YNi2Ga (R-3m)

The starting structure is a calculated one from the Alexandria database (agm002348293).

How was it computed?
r2SCAN: meta-GGA DFT (our DFT code), gave the structure
HSE06: hybrid DFT (our DFT code), relaxed for itself

Computing times, on virtual CPUs of a shared AMD EPYC server
Method | k-points | One run
r2SCAN (our DFT code) | 11×11×11 | 50 s on 1 CPU
r2SCAN-L (VASP) | 11×11×11 | not given
TPSS (VASP) | 11×11×11 | not given
HSE06 (our DFT code) | 9×9×9 | 30 s on 6 CPUs
PBEsol+DMFT (w2dynamics) | 12×12×12 | not given
One run is the wall time to compute the 4-atom cell from scratch, at fixed geometry with those k-points, plus any analysis of its bands, orbitals and charges, which differs between methods. DMFT's k-points and times are for primitive cells, which can have fewer atoms, and one run covers its bands and all the iterations of its loop.

The properties listed below are for a state with no moment on Ni. The plasma energy is the unscreened one, from the bands' slopes on the Fermi surface, which was sampled on a fine grid of its own, and not on the k-mesh. It is not the plasmon's energy, which is shifted by transitions between bands. Among metals that have been measured, Drude fits to optical data mostly come within 10% of such values for simple and noble metals. They are up to about 40% lower for transition metals and their compounds, and lower still for strongly correlated ones. The mean over directions is a root mean square. The resistivity is only the part that phonons cause in a perfect, ordered crystal, by the Boltzmann equation with harmonic phonons and no thermal expansion. In tests, half of 74 compounds measured 1.1 to 2 times r2SCAN's value, or 1.2 to 2.1 times PBEsol's, in part from their defects. A quarter measured more, carbides often several times as much, and a few about a third less than was computed. The mean over directions is the inverse of the mean conductivity, and is near a polycrystal's value. HSE06 tends to make a metal's bands too wide and its moments too large, so a GGA is often nearer to measurement.

Where are the atoms?
data_YNi2Ga
_symmetry_space_group_name_H-M 'R-3m'
_symmetry_Int_Tables_number 166
_cell_length_a 4.107
_cell_length_b 4.107
_cell_length_c 13.592
_cell_angle_alpha 90
_cell_angle_beta 90
_cell_angle_gamma 120
loop_
_atom_site_label
_atom_site_fract_x
_atom_site_fract_y
_atom_site_fract_z
Ni1 0 0 0.1997
Ga1 0 0 0.5
Y1 0 0 0

What does the calculation predict?
Property | r2SCAN | HSE06
Formation energy (eV/atom) | −0.539 | −0.577
Volume per atom (Å³) | 16.55 | 16.47
Resistivity from phonons at 300 K (mean over directions), in μΩ cm | 13.7 | n/a
Drude plasma energy (mean over directions), in eV | 5.76 | n/a

It has no band gap in r2SCAN. It has none in HSE06 either. Dynamical mean-field theory (PBEsol+DMFT in w2dynamics; U = 8.5 eV and J = 0.93 eV on Ni d) describes the paramagnet at 600 K. Such results depend on U and J. The paramagnet is a Fermi liquid. It has a mass enhancement of 1.2 and no large unscreened d moment.

What is known of its stability?
At 0 K, r2SCAN finds no imaginary vibration in a supercell of 256 atoms.